Mo2TiNbN4 (Pmmm)

Mo2TiNbN4 was modelled from Hf2TiNbN4 (Pmmm; itself made from HfN by substitution) by replacing Hf by Mo.

Structure relaxed by PBEsol in the program VASP. Relaxed separately: the machine-learned potential MACE-MPA-0.

Computing times, on virtual CPUs of a shared server
Method | k-points | One run
PBEsol (VASP) | 12×9×6 | 5.1 min on 1 CPU
LAK (VASP) | 12×9×6 | 4.9 min on 4 CPUs
MACE-MPA-0 | n/a | under 1 s on 1 CPU
One run is the wall time to compute the 8-atom cell from scratch, at fixed geometry with those k-points, plus any analysis of its bands, orbitals and charges, which differs between methods.

A machine-learned potential finds that this structure, once disturbed, distorts and gains at least 116 meV per atom. The density of states is a broadened average over interpolated bands, and can be 20% or more from the value at the Fermi level itself.

Method | Formation energy (eV/atom) | Volume per atom (Å³) | Density of states at E_F (states/eV per atom) | Highest phonon at Γ (cm⁻¹)
PBEsol | −0.942 | 9.89 | 0.59 | n/a
MACE-MPA-0 | −0.758 | 10.32 | n/a | 434

It has no band gap in PBEsol, and the states at the Fermi level are mainly Mo d. Local-orbital AM05 in the program SIESTA disagrees on the highest TO phonon at Γ, giving 605 cm⁻¹.

At 0 K, local-orbital AM05 in the program SIESTA finds it unstable, with imaginary vibration at the zone centre (down to 307i cm⁻¹).

The crystal is orthorhombic (Pmmm). Its primitive cell in POSCAR format:
Mo2TiNbN4
1.0
0 0 3.0248
-4.2966 0 0
0 -6.0879 0
N Ti Nb Mo
4 1 1 2
Direct
0 0.5 0.2395
0 0.5 0.7605
0.5 0 0
0.5 0 0.5
0.5 0.5 0
0.5 0.5 0.5
0 0 0.7541
0 0 0.2459